Relaxed structures: ZnS

In ZnS, every Zn atom was replaced by Cu or Hg. Each began in the structure of ZnS, and the atoms and the lattice relaxed within its symmetry.

ZnS (P3m1), relaxed in r2SCAN+SOC:
{"group": "P3m1", "cell": {"a": 3.808, "c": 24.935}, "sites": [["S", "1a", 0, 0, 0.0935], ["S", "1a", 0, 0, 0.3438], ["S", "1a", 0, 0, 0.5939], ["S", "1b", "1/3", "2/3", 0.2186], ["S", "1b", "1/3", "2/3", 0.469], ["S", "1b", "1/3", "2/3", 0.8438], ["S", "1c", "2/3", "1/3", 0.7187], ["S", "1c", "2/3", "1/3", 0.9687], ["Zn", "1a", 0, 0, 0.2501], ["Zn", "1a", 0, 0, 0.5003], ["Zn", "1a", 0, 0, 0.9999], ["Zn", "1b", "1/3", "2/3", 0.1249], ["Zn", "1b", "1/3", "2/3", 0.3753], ["Zn", "1b", "1/3", "2/3", 0.7501], ["Zn", "1c", "2/3", "1/3", 0.6251], ["Zn", "1c", "2/3", "1/3", 0.8751]]}

ZnS (P3m1), relaxed in r2SCANh+SOC:
{"group": "P3m1", "cell": {"a": 3.81, "c": 24.939}, "sites": [["S", "1a", 0, 0, 0.0935], ["S", "1a", 0, 0, 0.3438], ["S", "1a", 0, 0, 0.5939], ["S", "1b", "1/3", "2/3", 0.2187], ["S", "1b", "1/3", "2/3", 0.469], ["S", "1b", "1/3", "2/3", 0.8439], ["S", "1c", "2/3", "1/3", 0.7187], ["S", "1c", "2/3", "1/3", 0.9687], ["Zn", "1a", 0, 0, 0.2501], ["Zn", "1a", 0, 0, 0.5003], ["Zn", "1a", 0, 0, 0.9999], ["Zn", "1b", "1/3", "2/3", 0.1249], ["Zn", "1b", "1/3", "2/3", 0.3753], ["Zn", "1b", "1/3", "2/3", 0.7501], ["Zn", "1c", "2/3", "1/3", 0.6251], ["Zn", "1c", "2/3", "1/3", 0.8751]]}

CuS (P3m1), relaxed in r2SCAN:
{"group": "P3m1", "cell": {"a": 3.635, "c": 24.146}, "sites": [["Cu", "1a", 0, 0, 0.2506], ["Cu", "1a", 0, 0, 0.5018], ["Cu", "1a", 0, 0, 0.9997], ["Cu", "1b", "1/3", "2/3", 0.1244], ["Cu", "1b", "1/3", "2/3", 0.3765], ["Cu", "1b", "1/3", "2/3", 0.7504], ["Cu", "1c", "2/3", "1/3", 0.6258], ["Cu", "1c", "2/3", "1/3", 0.8757], ["S", "1a", 0, 0, 0.0921], ["S", "1a", 0, 0, 0.3433], ["S", "1a", 0, 0, 0.5943], ["S", "1b", "1/3", "2/3", 0.2171], ["S", "1b", "1/3", "2/3", 0.4695], ["S", "1b", "1/3", "2/3", 0.8433], ["S", "1c", "2/3", "1/3", 0.7182], ["S", "1c", "2/3", "1/3", 0.9683]]}

CuS (P3m1), relaxed in PBEsol:
{"group": "P3m1", "cell": {"a": 3.604, "c": 23.964}, "sites": [["Cu", "1a", 0, 0, 0.2507], ["Cu", "1a", 0, 0, 0.5018], ["Cu", "1a", 0, 0, 0.9997], ["Cu", "1b", "1/3", "2/3", 0.1244], ["Cu", "1b", "1/3", "2/3", 0.3765], ["Cu", "1b", "1/3", "2/3", 0.7504], ["Cu", "1c", "2/3", "1/3", 0.6258], ["Cu", "1c", "2/3", "1/3", 0.8757], ["S", "1a", 0, 0, 0.0921], ["S", "1a", 0, 0, 0.3433], ["S", "1a", 0, 0, 0.5943], ["S", "1b", "1/3", "2/3", 0.2171], ["S", "1b", "1/3", "2/3", 0.4694], ["S", "1b", "1/3", "2/3", 0.8433], ["S", "1c", "2/3", "1/3", 0.7182], ["S", "1c", "2/3", "1/3", 0.9682]]}

CuS (P3m1), relaxed in r2SCAN+SOC:
{"group": "P3m1", "cell": {"a": 3.635, "c": 24.146}, "sites": [["Cu", "1a", 0, 0, 0.2506], ["Cu", "1a", 0, 0, 0.5018], ["Cu", "1a", 0, 0, 0.9997], ["Cu", "1b", "1/3", "2/3", 0.1244], ["Cu", "1b", "1/3", "2/3", 0.3765], ["Cu", "1b", "1/3", "2/3", 0.7503], ["Cu", "1c", "2/3", "1/3", 0.6258], ["Cu", "1c", "2/3", "1/3", 0.8757], ["S", "1a", 0, 0, 0.0921], ["S", "1a", 0, 0, 0.3433], ["S", "1a", 0, 0, 0.5943], ["S", "1b", "1/3", "2/3", 0.2171], ["S", "1b", "1/3", "2/3", 0.4694], ["S", "1b", "1/3", "2/3", 0.8433], ["S", "1c", "2/3", "1/3", 0.7182], ["S", "1c", "2/3", "1/3", 0.9683]]}

CuS (P3m1), relaxed in HSE06:
{"group": "P3m1", "cell": {"a": 3.637, "c": 24.429}, "sites": [["Cu", "1a", 0, 0, 0.0001], ["Cu", "1a", 0, 0, 0.2508], ["Cu", "1a", 0, 0, 0.5021], ["Cu", "1b", "1/3", "2/3", 0.1248], ["Cu", "1b", "1/3", "2/3", 0.3767], ["Cu", "1b", "1/3", "2/3", 0.7508], ["Cu", "1c", "2/3", "1/3", 0.6262], ["Cu", "1c", "2/3", "1/3", 0.876], ["S", "1a", 0, 0, 0.0918], ["S", "1a", 0, 0, 0.3429], ["S", "1a", 0, 0, 0.594], ["S", "1b", "1/3", "2/3", 0.2167], ["S", "1b", "1/3", "2/3", 0.4691], ["S", "1b", "1/3", "2/3", 0.843], ["S", "1c", "2/3", "1/3", 0.7179], ["S", "1c", "2/3", "1/3", 0.968]]}

HgS (P3m1), relaxed in r2SCAN+SOC:
{"group": "P3m1", "cell": {"a": 4.177, "c": 27.279}, "sites": [["Hg", "1a", 0, 0, 0.25], ["Hg", "1a", 0, 0, 0.5], ["Hg", "1a", 0, 0, 0.9999], ["Hg", "1b", "1/3", "2/3", 0.1249], ["Hg", "1b", "1/3", "2/3", 0.375], ["Hg", "1b", "1/3", "2/3", 0.75], ["Hg", "1c", "2/3", "1/3", 0.625], ["Hg", "1c", "2/3", "1/3", 0.875], ["S", "1a", 0, 0, 0.0938], ["S", "1a", 0, 0, 0.3439], ["S", "1a", 0, 0, 0.5939], ["S", "1b", "1/3", "2/3", 0.2189], ["S", "1b", "1/3", "2/3", 0.469], ["S", "1b", "1/3", "2/3", 0.8439], ["S", "1c", "2/3", "1/3", 0.7188], ["S", "1c", "2/3", "1/3", 0.9688]]}

HgS (P3m1), relaxed in HSE06:
{"group": "P3m1", "cell": {"a": 4.189, "c": 27.346}, "sites": [["Hg", "1a", 0, 0, 0.25], ["Hg", "1a", 0, 0, 0.5], ["Hg", "1a", 0, 0, 0.9999], ["Hg", "1b", "1/3", "2/3", 0.1249], ["Hg", "1b", "1/3", "2/3", 0.375], ["Hg", "1b", "1/3", "2/3", 0.75], ["Hg", "1c", "2/3", "1/3", 0.6249], ["Hg", "1c", "2/3", "1/3", 0.875], ["S", "1a", 0, 0, 0.0939], ["S", "1a", 0, 0, 0.3439], ["S", "1a", 0, 0, 0.5939], ["S", "1b", "1/3", "2/3", 0.2189], ["S", "1b", "1/3", "2/3", 0.4689], ["S", "1b", "1/3", "2/3", 0.8439], ["S", "1c", "2/3", "1/3", 0.7189], ["S", "1c", "2/3", "1/3", 0.9689]]}

HgS (P3m1), relaxed in r2SCANh+SOC:
{"group": "P3m1", "cell": {"a": 4.166, "c": 27.169}, "sites": [["Hg", "1a", 0, 0, 0.2499], ["Hg", "1a", 0, 0, 0.4999], ["Hg", "1a", 0, 0, 0.9998], ["Hg", "1b", "1/3", "2/3", 0.1248], ["Hg", "1b", "1/3", "2/3", 0.3749], ["Hg", "1b", "1/3", "2/3", 0.7499], ["Hg", "1c", "2/3", "1/3", 0.6248], ["Hg", "1c", "2/3", "1/3", 0.8749], ["S", "1a", 0, 0, 0.0939], ["S", "1a", 0, 0, 0.344], ["S", "1a", 0, 0, 0.594], ["S", "1b", "1/3", "2/3", 0.219], ["S", "1b", "1/3", "2/3", 0.4691], ["S", "1b", "1/3", "2/3", 0.844], ["S", "1c", "2/3", "1/3", 0.719], ["S", "1c", "2/3", "1/3", 0.969]]}
